Relaxed structures: Al3BAs4

In Al3BAs4, a fraction x of the As atoms was replaced by P. Every composition used one cell of 8 atoms with 4 of these sites, and the atoms and the lattice relaxed.

Al3BAs4 (Cm), relaxed in r2SCAN (VASP):
{"group": "Cm", "cell": {"a": 12.822, "b": 3.843, "c": 6.738, "beta": 99.49}, "sites": [["Al", "2a", 0.2467, 0.5, 0.2368], ["Al", "2a", 0.2537, 0, 0.7615], ["Al", "2a", 0.4989, 0, 0.5012], ["As", "2a", 0.0526, 0.5, 0.1565], ["As", "2a", 0.0596, 0, 0.7192], ["As", "2a", 0.3062, 0, 0.436], ["As", "2a", 0.3334, 0.5, 0.9434], ["B", "2a", 0.4989, 0.5, 0.9953]]}

Al3BAs4 (Cm), relaxed in PBEsol (GPAW):
{"group": "Cm", "cell": {"a": 12.832, "b": 3.832, "c": 6.74, "beta": 99.45}, "sites": [["Al", "2a", 0.2462, 0.5, 0.2351], ["Al", "2a", 0.2533, 0, 0.7624], ["Al", "2a", 0.4991, 0, 0.5007], ["As", "2a", 0.052, 0.5, 0.1542], ["As", "2a", 0.0594, 0, 0.7215], ["As", "2a", 0.3059, 0, 0.4362], ["As", "2a", 0.3348, 0.5, 0.9437], ["B", "2a", 0.4993, 0.5, 0.9963]]}

Al3BAs4 (Cm), relaxed in rev-vdW-DF2 (VASP):
{"group": "Cm", "cell": {"a": 12.892, "b": 3.86, "c": 6.775, "beta": 99.48}, "sites": [["Al", "2a", 0.2465, 0.5, 0.236], ["Al", "2a", 0.2536, 0, 0.7621], ["Al", "2a", 0.499, 0, 0.501], ["As", "2a", 0.0523, 0.5, 0.1554], ["As", "2a", 0.0595, 0, 0.7203], ["As", "2a", 0.3059, 0, 0.436], ["As", "2a", 0.334, 0.5, 0.9435], ["B", "2a", 0.4991, 0.5, 0.9957]]}

Al3BAs4 (Cm), relaxed in GAM (VASP):
{"group": "Cm", "cell": {"a": 12.97, "b": 3.886, "c": 6.82, "beta": 99.46}, "sites": [["Al", "2a", 0.2469, 0.5, 0.2366], ["Al", "2a", 0.2542, 0, 0.762], ["Al", "2a", 0.4984, 0, 0.5021], ["As", "2a", 0.0521, 0.5, 0.1544], ["As", "2a", 0.0593, 0, 0.721], ["As", "2a", 0.3058, 0, 0.4357], ["As", "2a", 0.3344, 0.5, 0.9436], ["B", "2a", 0.4989, 0.5, 0.9946]]}

Al3BAs3P (Cm), relaxed in PBEsol (GPAW):
{"group": "Cm", "cell": {"a": 12.638, "b": 3.795, "c": 6.688, "beta": 99.43}, "sites": [["Al", "2a", 0.0006, 0.5, 0.5007], ["Al", "2a", 0.2477, 0.5, 0.2276], ["Al", "2a", 0.2569, 0, 0.7707], ["As", "2a", 0.0503, 0.5, 0.1518], ["As", "2a", 0.0601, 0, 0.7244], ["As", "2a", 0.305, 0, 0.4364], ["B", "2a", 0.4939, 0.5, 0.9954], ["P", "2a", 0.3356, 0.5, 0.9431]]}

Al3BAs2P2 (Cm), relaxed in PBEsol (GPAW):
{"group": "Cm", "cell": {"a": 12.606, "b": 3.761, "c": 6.591, "beta": 99.38}, "sites": [["Al", "2a", 0.2485, 0, 0.7555], ["Al", "2a", 0.2503, 0.5, 0.2443], ["Al", "2a", 0.4967, 0, 0.5075], ["As", "2a", 0.0534, 0.5, 0.1545], ["As", "2a", 0.3345, 0.5, 0.9415], ["B", "2a", 0.0022, 0, 0.9876], ["P", "2a", 0.0576, 0, 0.7197], ["P", "2a", 0.3068, 0, 0.4393]]}

Al3BAs2P2 (Cm), relaxed in rev-vdW-DF2 (VASP):
{"group": "Cm", "cell": {"a": 12.65, "b": 3.784, "c": 6.616, "beta": 99.4}, "sites": [["Al", "2a", 0.2485, 0, 0.755], ["Al", "2a", 0.2508, 0.5, 0.2456], ["Al", "2a", 0.4964, 0, 0.5081], ["As", "2a", 0.0539, 0.5, 0.1557], ["As", "2a", 0.3337, 0.5, 0.9413], ["B", "2a", 0.0021, 0, 0.9864], ["P", "2a", 0.0577, 0, 0.7185], ["P", "2a", 0.3068, 0, 0.4393]]}

Al3BAs2P2 (Cm), relaxed in GAM (VASP):
{"group": "Cm", "cell": {"a": 12.645, "b": 3.783, "c": 6.627, "beta": 99.5}, "sites": [["Al", "2a", 0.2479, 0, 0.7521], ["Al", "2a", 0.2522, 0.5, 0.2482], ["Al", "2a", 0.4956, 0, 0.511], ["As", "2a", 0.054, 0.5, 0.155], ["As", "2a", 0.3335, 0.5, 0.9409], ["B", "2a", 0.0022, 0, 0.9854], ["P", "2a", 0.0574, 0, 0.7177], ["P", "2a", 0.3073, 0, 0.4397]]}

Al3BAsP3 (Cm), relaxed in PBEsol (GPAW):
{"group": "Cm", "cell": {"a": 12.419, "b": 3.725, "c": 6.542, "beta": 99.35}, "sites": [["Al", "2a", 0.2517, 0.5, 0.2369], ["Al", "2a", 0.252, 0, 0.7637], ["Al", "2a", 0.4982, 0, 0.5075], ["As", "2a", 0.0518, 0.5, 0.1523], ["B", "2a", 0.4966, 0.5, 0.9868], ["P", "2a", 0.0584, 0, 0.7227], ["P", "2a", 0.3061, 0, 0.4392], ["P", "2a", 0.3352, 0.5, 0.9408]]}

Al3BP4 (Cm), relaxed in r2SCAN (VASP):
{"group": "Cm", "cell": {"a": 12.318, "b": 3.684, "c": 6.478, "beta": 99.39}, "sites": [["Al", "2a", 0.2462, 0.5, 0.2354], ["Al", "2a", 0.2536, 0, 0.7623], ["Al", "2a", 0.4991, 0, 0.501], ["B", "2a", 0.4988, 0.5, 0.995], ["P", "2a", 0.0519, 0.5, 0.1543], ["P", "2a", 0.0593, 0, 0.722], ["P", "2a", 0.306, 0, 0.4359], ["P", "2a", 0.3351, 0.5, 0.944]]}

Al3BP4 (Cm), relaxed in PBEsol (GPAW):
{"group": "Cm", "cell": {"a": 12.324, "b": 3.67, "c": 6.477, "beta": 99.34}, "sites": [["Al", "2a", 0.2456, 0.5, 0.2337], ["Al", "2a", 0.2533, 0, 0.7631], ["Al", "2a", 0.4993, 0, 0.5005], ["B", "2a", 0.4993, 0.5, 0.9961], ["P", "2a", 0.0511, 0.5, 0.152], ["P", "2a", 0.0591, 0, 0.7242], ["P", "2a", 0.3058, 0, 0.4361], ["P", "2a", 0.3365, 0.5, 0.9444]]}

Al3BP4 (Cm), relaxed in rev-vdW-DF2 (VASP):
{"group": "Cm", "cell": {"a": 12.349, "b": 3.689, "c": 6.494, "beta": 99.37}, "sites": [["Al", "2a", 0.2459, 0.5, 0.2347], ["Al", "2a", 0.2536, 0, 0.7628], ["Al", "2a", 0.4992, 0, 0.5008], ["B", "2a", 0.4989, 0.5, 0.9953], ["P", "2a", 0.0515, 0.5, 0.1532], ["P", "2a", 0.0592, 0, 0.723], ["P", "2a", 0.3058, 0, 0.436], ["P", "2a", 0.3357, 0.5, 0.9442]]}
